Relaxed structures: Pb2ZrTiO6

In Pb2ZrTiO6, one O atom in 24 (next to 1 Zr) was replaced by N or F. All runs used one cell of 40 atoms, in which the atoms and the lattice relaxed.

Pb2ZrTiO6 (P4mm), relaxed in PBE:
{"group": "P4mm", "cell": {"a": 3.983, "c": 9.088}, "sites": [["O", "1b", 0.5, 0.5, 0.5098], ["O", "1b", 0.5, 0.5, 0.9833], ["O", "2c", 0, 0.5, 0.2311], ["O", "2c", 0, 0.5, 0.7517], ["Pb", "1a", 0, 0, 0.0582], ["Pb", "1a", 0, 0, 0.5854], ["Ti", "1b", 0.5, 0.5, 0.7911], ["Zr", "1b", 0.5, 0.5, 0.2968]]}

N substituting for O (next to 1 Zr) in Pb2ZrTiO6 (P4mm), 1 in 24, spin-polarized, relaxed in PBE:
{"group": "I4mm", "cell": {"a": 7.929, "c": 18.407}, "sites": [["N", "2a", 0, 0, 0.9827], ["O", "2a", 0, 0, 0.2541], ["O", "2a", 0, 0, 0.4889], ["O", "2a", 0, 0, 0.7521], ["O", "4b", 0, 0.5, 0.251], ["O", "4b", 0, 0.5, 0.4897], ["O", "8d", 0, 0.2496, 0.128], ["O", "8d", 0, 0.2498, 0.628], ["O", "8d", 0, 0.251, 0.3684], ["O", "8d", 0, 0.2516, 0.8656], ["Pb", "8c", 0.2454, 0.2454, 0.95], ["Pb", "8c", 0.2493, 0.2493, 0.7139], ["Ti", "2a", 0, 0, 0.3488], ["Ti", "2a", 0, 0, 0.8479], ["Ti", "4b", 0, 0.5, 0.346], ["Zr", "2a", 0, 0, 0.0943], ["Zr", "2a", 0, 0, 0.5942], ["Zr", "4b", 0, 0.5, 0.0949]]}

F substituting for O (next to 1 Zr) in Pb2ZrTiO6 (P4mm), 1 in 24, spin-polarized, relaxed in PBE:
{"group": "I4mm", "cell": {"a": 8.097, "c": 17.359}, "sites": [["F", "2a", 0, 0, 0.9955], ["O", "2a", 0, 0, 0.2435], ["O", "2a", 0, 0, 0.4827], ["O", "2a", 0, 0, 0.7437], ["O", "4b", 0, 0.5, 0.2481], ["O", "4b", 0, 0.5, 0.4844], ["O", "8d", 0, 0.246, 0.8667], ["O", "8d", 0, 0.2487, 0.3654], ["O", "8d", 0, 0.2491, 0.6255], ["O", "8d", 0, 0.2523, 0.1273], ["Pb", "8c", 0.2435, 0.2435, 0.7183], ["Pb", "8c", 0.2456, 0.2456, 0.4496], ["Ti", "2a", 0, 0, 0.3483], ["Ti", "2a", 0, 0, 0.8456], ["Ti", "4b", 0, 0.5, 0.3502], ["Zr", "2a", 0, 0, 0.1162], ["Zr", "2a", 0, 0, 0.5956], ["Zr", "4b", 0, 0.5, 0.097]]}
